Crystal record: Au3Ag3Ga2 (P-6m2)

This crystal was modelled from Au3Cu3Sn2 (P-6m2; itself made from Au3Sn by substitution) by replacing Cu by Ag, then replacing Sn by Ga.

Method
We optimised the atoms and lattice with plane-wave PBEsol in GPAW, keeping the symmetry. For comparison we relaxed it with the machine-learned potential PET-OMat-S.

Computing times, on virtual CPUs of a shared server
Method | k-points | One run
PBEsol (GPAW) | 7×7×7 | 88 s on 2 CPUs
PET-OMat-S | n/a | under 1 s on 1 CPU
One run is the wall time to compute the 8-atom cell from scratch, at fixed geometry with those k-points, plus any analysis of its bands, orbitals and charges, which differs between methods.

A machine-learned potential finds that this structure, once disturbed, distorts and gains at least 30 meV per atom. The density of states is a broadened average over interpolated bands, and can be 20% or more from the value at the Fermi level itself.

Structure
{"space_group": "P-6m2 (No. 187)", "abc_angstrom": [5.783, 5.783, 4.592], "angles": [90, 90, 120], "sites": [["Ag", "3j", 0.503, 0.0059, 0], ["Ga", "1f", 0.6667, 0.3333, 0.5], ["Ga", "1a", 0, 0, 0], ["Au", "3k", 0.1653, 0.3306, 0.5]]}

Properties
Formation energy (eV/atom): PBEsol gives −0.091, PET-OMat-S gives −0.069
Volume per atom (Å³): PBEsol gives 16.62, PET-OMat-S gives 17.62
Density of states at E_F (states/eV per atom): PBEsol gives 0.35

It has no band gap in PBEsol.

Stability
At 0 K, PET-OMat-S finds it unstable against strain.